Relaxed structures: Al4ZrC4

A uniaxial stress strained Al4ZrC4 along [1-100]. Positive strain is tensile. Indices refer to the conventional cell of the ordered crystal (P-3m1). The atoms and the rest of the lattice relaxed, so that the only stress is the imposed one.

Al4ZrC4 (P-3m1), relaxed in PBE (Quantum ESPRESSO):
{"group": "P-3m1", "cell": {"a": 3.352, "c": 22.093}, "sites": [["Al", "2c", 0, 0, 0.165], ["Al", "2c", 0, 0, 0.3516], ["Al", "2d", "1/3", "2/3", 0.5453], ["Al", "2d", "1/3", "2/3", 0.7326], ["C", "1a", 0, 0, 0], ["C", "1b", 0, 0, 0.5], ["C", "2c", 0, 0, 0.2533], ["C", "2d", "1/3", "2/3", 0.6327], ["C", "2d", "1/3", "2/3", 0.8753], ["Zr", "2d", "1/3", "2/3", 0.0612]]}

Al4ZrC4 (P-3m1), -1% uniaxial strain along [1-100], relaxed in PBE (Quantum ESPRESSO):
{"group": "C2/m", "cell": {"a": 5.748, "b": 3.363, "c": 22.122, "beta": 90.04}, "sites": [["Al", "4i", 0.0002, 0, 0.1651], ["Al", "4i", 0.002, 0, 0.3516], ["Al", "4i", 0.1657, 0.5, 0.2674], ["Al", "4i", 0.1678, 0.5, 0.4547], ["C", "2a", 0, 0, 0], ["C", "2c", 0, 0, 0.5], ["C", "4i", 0.0012, 0, 0.2533], ["C", "4i", 0.1666, 0.5, 0.3674], ["C", "4i", 0.1669, 0.5, 0.1247], ["Zr", "4i", 0.1661, 0.5, 0.9387]]}

Al4ZrC4 (P-3m1), -2% uniaxial strain along [1-100], relaxed in PBE (Quantum ESPRESSO):
{"group": "C2/m", "cell": {"a": 5.69, "b": 3.374, "c": 22.153, "beta": 90.07}, "sites": [["Al", "4i", 0.0007, 0, 0.1651], ["Al", "4i", 0.004, 0, 0.3515], ["Al", "4i", 0.1648, 0.5, 0.2674], ["Al", "4i", 0.1687, 0.5, 0.4547], ["C", "2a", 0, 0, 0], ["C", "2c", 0, 0, 0.5], ["C", "4i", 0.0025, 0, 0.2533], ["C", "4i", 0.1663, 0.5, 0.3675], ["C", "4i", 0.1672, 0.5, 0.1249], ["Zr", "4i", 0.1654, 0.5, 0.9387]]}

Al4ZrC4 (P-3m1), -3% uniaxial strain along [1-100], relaxed in PBE (Quantum ESPRESSO):
{"group": "C2/m", "cell": {"a": 5.631, "b": 3.385, "c": 22.185, "beta": 90.07}, "sites": [["Al", "4i", 0.0014, 0, 0.1652], ["Al", "4i", 0.0058, 0, 0.3515], ["Al", "4i", 0.164, 0.5, 0.2674], ["Al", "4i", 0.1694, 0.5, 0.4547], ["C", "2a", 0, 0, 0], ["C", "2c", 0, 0, 0.5], ["C", "4i", 0.004, 0, 0.2534], ["C", "4i", 0.1658, 0.5, 0.3677], ["C", "4i", 0.1675, 0.5, 0.125], ["Zr", "4i", 0.1646, 0.5, 0.9387]]}

Al4ZrC4 (P-3m1), -3% uniaxial strain along [1-100], other dimensions held, relaxed in PBE (Quantum ESPRESSO):
{"group": "C2/m", "cell": {"a": 5.631, "b": 3.352, "c": 22.093, "beta": 90.0}, "sites": [["Al", "4i", 0.0011, 0, 0.1654], ["Al", "4i", 0.0044, 0, 0.3516], ["Al", "4i", 0.1646, 0.5, 0.2676], ["Al", "4i", 0.1686, 0.5, 0.4547], ["C", "2a", 0, 0, 0], ["C", "2c", 0, 0, 0.5], ["C", "4i", 0.0031, 0, 0.2535], ["C", "4i", 0.1659, 0.5, 0.3677], ["C", "4i", 0.1673, 0.5, 0.1252], ["Zr", "4i", 0.1652, 0.5, 0.9386]]}
